PrNi2Pb2 (P4/nmm)

The starting structure is that of LaNi2Sn2 (P4/nmm), with La replaced by Pr, and Sn replaced by Pb.

Method
VASP relaxed the atoms and the lattice in PBE, with PBE PAW potentials (Ni_pv, Pr_3, Pb_d), a 520 eV cutoff, Gaussian smearing of 0.1 eV and 6×6×3 k-points along the computed cell's own vectors. The spins are collinear and spin–orbit coupling is left out, so no moment has an orbital part. An atom's moment is the part within a sphere round it, so the atoms' moments needn't add up to the cell's.

Computing times, on virtual CPUs of a shared Intel Xeon server
Method | k-points | Work | Runs | Total CPU time
PBE (VASP) | 6×6×3 | 1 cell of 10 atoms, relaxed | 5 | 3 h
A total includes any relaxation, mostly from another method's geometry, and further runs for band edges, spin states, other properties or references, whose cells and meshes can differ.

A machine-learned potential finds that the relaxed structure, once disturbed, distorts and gains about 17 meV per atom or more. The 4f electrons of Pr are frozen in the core, as in Pr³⁺, so no computed moment includes theirs. By Hund's rules the free ion has 3.2 μB, from spin and orbit together, and a crystal's field can lower that. The PBE formation energy is against the pure elements, each relaxed by the same method, and has no fitted corrections. In a test on known compounds, such values lay typically 0.05 eV per atom from measured enthalpies, and over 0.18 in one case of ten. It doesn't show whether the crystal is stable against other compounds.

Structure
The crystal is tetragonal, P4/nmm (No. 129, origin choice 1), with a = 4.605 Å, c = 10.283 Å. These and the sites are of the conventional cell, and the computed one has 10 atoms.

Element | Site | Position | Spin moment in PBE, without the 4f electrons of Pr (μB)
Ni | 2a | 0, 0, 0 | 0.00
Ni | 2c | 1/2, 0, 0.3714 | 0.00
Pr | 2c | 0, 1/2, 0.2326 | 0.00
Pb | 2b | 0, 0, 1/2 | 0.00
Pb | 2c | 1/2, 0, 0.1242 | 0.00

Results
Net spin moment of the 10-atom cell, without the 4f electrons of Pr: PBE gives 0.00 μB
Formation energy: PBE gives −0.208 eV/atom
Volume: PBE gives 21.80 Å³ per atom

In PBE the state given has no atom with a moment of 0.1 μB or more, and no gap or one of under 0.1 eV. Its spins started with sizes of 1.5 μB on Ni. The crystal was first relaxed from a start with parallel spins, and two other patterns of signs were then tried at that geometry. Both ended with much the same moments as the first. An order that wasn't tried may lie lower. The relaxation kept the symmetry of the atoms and their starting spins. Any distortions of under 0.02 Å were then averaged out.